Relaxed structures: IrPt2PdSi4

A uniaxial stress strained IrPt2PdSi4 along [001]. Positive strain is tensile. Indices refer to the conventional cell of the ordered crystal (Pm). The atoms and the rest of the lattice relaxed, so that the only stress is the imposed one.

IrPt2PdSi4 (Pm), relaxed in PBEsol (VASP):
{"group": "Pm", "cell": {"a": 5.49, "b": 3.559, "c": 5.973, "beta": 90.37}, "sites": [["Ir", "1b", 0.9979, 0.5, 0.194], ["Pd", "1b", 0.4966, 0.5, 0.3079], ["Pt", "1a", 0.0004, 0, 0.8062], ["Pt", "1a", 0.4988, 0, 0.693], ["Si", "1a", 0.1699, 0, 0.4139], ["Si", "1a", 0.6915, 0, 0.0883], ["Si", "1b", 0.318, 0.5, 0.921], ["Si", "1b", 0.8269, 0.5, 0.5757]]}

IrPt2PdSi4 (Pm), -0.8% uniaxial strain along [001], relaxed in PBEsol (VASP):
{"group": "Pm", "cell": {"a": 5.495, "b": 3.575, "c": 5.925, "beta": 90.36}, "sites": [["Ir", "1b", 0.9976, 0.5, 0.1935], ["Pd", "1b", 0.4963, 0.5, 0.3082], ["Pt", "1a", 0.0006, 0, 0.8064], ["Pt", "1a", 0.4991, 0, 0.693], ["Si", "1a", 0.1696, 0, 0.4125], ["Si", "1a", 0.6911, 0, 0.0898], ["Si", "1b", 0.3182, 0.5, 0.9196], ["Si", "1b", 0.8275, 0.5, 0.5769]]}

IrPt2PdSi4 (Pm), -1.6% uniaxial strain along [001], relaxed in PBEsol (VASP):
{"group": "Pm", "cell": {"a": 5.498, "b": 3.593, "c": 5.877, "beta": 90.35}, "sites": [["Ir", "1b", 0.9973, 0.5, 0.193], ["Pd", "1b", 0.4961, 0.5, 0.3086], ["Pt", "1a", 0.0008, 0, 0.8065], ["Pt", "1a", 0.4993, 0, 0.6931], ["Si", "1a", 0.1691, 0, 0.411], ["Si", "1a", 0.6908, 0, 0.0913], ["Si", "1b", 0.3185, 0.5, 0.9182], ["Si", "1b", 0.828, 0.5, 0.5782]]}

IrPt2PdSi4 (Pm), -2.4% uniaxial strain along [001], relaxed in PBEsol (VASP):
{"group": "Pm", "cell": {"a": 5.502, "b": 3.611, "c": 5.83, "beta": 90.34}, "sites": [["Ir", "1b", 0.997, 0.5, 0.1926], ["Pd", "1b", 0.4958, 0.5, 0.309], ["Pt", "1a", 0.001, 0, 0.8067], ["Pt", "1a", 0.4995, 0, 0.6931], ["Si", "1a", 0.1688, 0, 0.4095], ["Si", "1a", 0.6905, 0, 0.0929], ["Si", "1b", 0.3188, 0.5, 0.9167], ["Si", "1b", 0.8286, 0.5, 0.5795]]}

IrPt2PdSi4 (Pm), -2.4% uniaxial strain along [001], other dimensions held, relaxed in PBEsol (VASP):
{"group": "Pm", "cell": {"a": 5.49, "b": 3.559, "c": 5.83, "beta": 90.36}, "sites": [["Ir", "1b", 0.9961, 0.5, 0.1924], ["Pd", "1b", 0.4947, 0.5, 0.3092], ["Pt", "1a", 0.0024, 0, 0.8072], ["Pt", "1a", 0.5011, 0, 0.6922], ["Si", "1a", 0.1687, 0, 0.4117], ["Si", "1a", 0.6892, 0, 0.0908], ["Si", "1b", 0.3194, 0.5, 0.9186], ["Si", "1b", 0.8284, 0.5, 0.578]]}
